Relaxed structures: HgS

Hydrostatic pressure was applied to HgS. The atoms and the lattice relaxed at each pressure.

HgS (Fm-3m), unstable to distortion according to a learned potential, relaxed in PBE (GPAW):
{"group": "Fm-3m", "cell": {"a": 5.576}, "sites": [["Hg", "4b", 0, 0, 0.5], ["S", "4a", 0, 0, 0]]}

HgS (Fm-3m), at 2 GPa, relaxed in PBE (GPAW):
{"group": "Fm-3m", "cell": {"a": 5.524}, "sites": [["Hg", "4a", 0, 0, 0], ["S", "4b", 0, 0, 0.5]]}

HgS (Fm-3m), at 4 GPa, relaxed in PBE (GPAW):
{"group": "Fm-3m", "cell": {"a": 5.48}, "sites": [["Hg", "4a", 0, 0, 0], ["S", "4b", 0, 0, 0.5]]}

HgS (Fm-3m), at 6 GPa, relaxed in PBE (GPAW):
{"group": "Fm-3m", "cell": {"a": 5.44}, "sites": [["Hg", "4a", 0, 0, 0], ["S", "4b", 0, 0, 0.5]]}

HgS (Fm-3m), at 8 GPa, relaxed in PBE (GPAW):
{"group": "Fm-3m", "cell": {"a": 5.404}, "sites": [["Hg", "4b", 0, 0, 0.5], ["S", "4a", 0, 0, 0]]}
